Relaxed structures: Cd4S2SeTe

In Cd4S2SeTe, every Cd atom was replaced by Zn or Hg. Each began in the structure of Cd4S2SeTe, and the atoms and the lattice relaxed within its symmetry.

Cd4S2SeTe (I-42m), relaxed in r2SCAN (our DFT code):
{"group": "I-42m", "cell": {"a": 6.118, "c": 12.185}, "sites": [["Cd", "8i", 0.2393, 0.2393, 0.6355], ["S", "4d", 0, 0.5, 0.25], ["Se", "2b", 0, 0, 0.5], ["Te", "2a", 0, 0, 0]]}

Cd4S2SeTe (I-42m), relaxed in optB86b-vdW+U (VASP):
{"group": "I-42m", "cell": {"a": 6.118, "c": 12.203}, "sites": [["Cd", "8i", 0.2397, 0.2397, 0.6355], ["S", "4d", 0, 0.5, 0.25], ["Se", "2b", 0, 0, 0.5], ["Te", "2a", 0, 0, 0]]}

Cd4S2SeTe (I-42m), relaxed in vdW-DF-C09 (SIESTA):
{"group": "I-42m", "cell": {"a": 6.088, "c": 12.134}, "sites": [["Cd", "8i", 0.2393, 0.2393, 0.6358], ["S", "4d", 0, 0.5, 0.25], ["Se", "2b", 0, 0, 0.5], ["Te", "2a", 0, 0, 0]]}

Zn4S2SeTe (I-42m), relaxed in optB86b-vdW+U (VASP):
{"group": "I-42m", "cell": {"a": 5.627, "c": 11.22}, "sites": [["S", "4d", 0, 0.5, 0.25], ["Se", "2b", 0, 0, 0.5], ["Te", "2a", 0, 0, 0], ["Zn", "8i", 0.2385, 0.2385, 0.6364]]}

Zn4S2SeTe (I-42m), relaxed in vdW-DF-C09 (SIESTA):
{"group": "I-42m", "cell": {"a": 5.667, "c": 11.313}, "sites": [["S", "4d", 0, 0.5, 0.25], ["Se", "2b", 0, 0, 0.5], ["Te", "2a", 0, 0, 0], ["Zn", "8i", 0.2381, 0.2381, 0.6369]]}

Hg4S2SeTe (I-42m), relaxed in vdW-DF-C09 (SIESTA):
{"group": "I-42m", "cell": {"a": 6.124, "c": 12.299}, "sites": [["Hg", "8i", 0.2401, 0.2401, 0.6361], ["S", "4d", 0, 0.5, 0.25], ["Se", "2b", 0, 0, 0.5], ["Te", "2a", 0, 0, 0]]}

Hg4S2SeTe (I-42m), held on the lattice of Cd4S2SeTe, relaxed in r2SCAN (our DFT code):
{"group": "I-42m", "cell": {"a": 6.118, "c": 12.185}, "sites": [["Hg", "8i", 0.2407, 0.2407, 0.6351], ["S", "4d", 0, 0.5, 0.25], ["Se", "2b", 0, 0, 0.5], ["Te", "2a", 0, 0, 0]]}

Hg4S2SeTe (I-42m), held on the lattice of Cd4S2SeTe, relaxed in PBEsol (our DFT code):
{"group": "I-42m", "cell": {"a": 6.058, "c": 12.085}, "sites": [["Hg", "8i", 0.2406, 0.2406, 0.6354], ["S", "4d", 0, 0.5, 0.25], ["Se", "2b", 0, 0, 0.5], ["Te", "2a", 0, 0, 0]]}

Hg4S2SeTe (I-42m), held on the lattice of Cd4S2SeTe, relaxed in vdW-DF-C09 (SIESTA):
{"group": "I-42m", "cell": {"a": 6.088, "c": 12.133}, "sites": [["Hg", "8i", 0.2398, 0.2398, 0.6365], ["S", "4d", 0, 0.5, 0.25], ["Se", "2b", 0, 0, 0.5], ["Te", "2a", 0, 0, 0]]}
